Relaxed structures: BaNi2P2

Films of BaNi2P2 with (101) faces were cut to different thicknesses. Each has the bulk's composition, and bare surfaces. Indices refer to the conventional cell of the ordered crystal (I4/mmm). The in-plane lattice was held at the bulk's, and all atoms relaxed.

BaNi2P2 (I4/mmm), relaxed in PBE (VASP):
{"group": "I4/mmm", "cell": {"a": 3.954, "c": 11.963}, "sites": [["Ba", "2a", 0, 0, 0], ["Ni", "4d", 0, 0.5, 0.25], ["P", "4e", 0, 0, 0.3405]]}

The (101) surface of BaNi2P2 (I4/mmm), 3.8 Å film, relaxed in PBE (VASP):
5
Lattice="3.9539 0 0 -1.9769 6.2998 0 0 0 15.5563" pbc="T T F"
P 0 5.215 6.532
Ni 1.977 4.486 7.04
Ba 0 1.241 7.778
Ni 0 4.296 8.516
P 1.977 3.566 9.024

The (101) surface of BaNi2P2 (I4/mmm), 7.5 Å film, relaxed in PBE (VASP):
10
Lattice="3.9539 0 0 -1.9769 6.2998 0 0 0 19.3105" pbc="T T F"
P 0 4.711 6.504
Ni 1.977 4.068 7.156
Ba 0 1.084 7.499
Ni 0 4.522 8.751
P 1.977 3.61 9.289
P 1.977 0.113 10.021
Ni 1.977 5.5 10.559
Ba 0 2.638 11.812
Ni 0 5.954 12.155
P 1.977 5.311 12.806

The (101) surface of BaNi2P2 (I4/mmm), 11.3 Å film, relaxed in PBE (VASP):
15
Lattice="3.9539 0 0 -1.9769 6.2998 0 0 0 23.0647" pbc="T T F"
P 0 4.947 6.477
Ni 1.977 4.259 7.068
Ba 0 1.159 7.585
Ni 0 4.623 8.7
P 1.977 3.644 9.149
P 1.977 0.027 10.196
Ni 1.977 5.337 10.652
Ba 0 2.481 11.532
Ni 0 5.925 12.413
P 1.977 4.936 12.869
P 1.977 1.318 13.916
Ni 0 0.34 14.364
Ba 0 3.804 15.48
Ni 1.977 0.704 15.997
P 0 0.016 16.588
